Relaxed structures: InAl2Sb3

In InAl2Sb3, every Sb atom was replaced by P, As or Bi. Each began in the structure of InAl2Sb3, and the atoms and the lattice relaxed within its symmetry.

InAl2Bi3 (P3m1), held on the lattice of InAl2Sb3, relaxed in PBEsol (VASP):
{"group": "P3m1", "cell": {"a": 4.446, "c": 10.871}, "sites": [["Al", "1b", "1/3", "2/3", 0.0037], ["Al", "1c", "2/3", "1/3", 0.3263], ["Bi", "1a", 0, 0, 0.9288], ["Bi", "1b", "1/3", "2/3", 0.2502], ["Bi", "1c", "2/3", "1/3", 0.571], ["In", "1a", 0, 0, 0.6701]]}
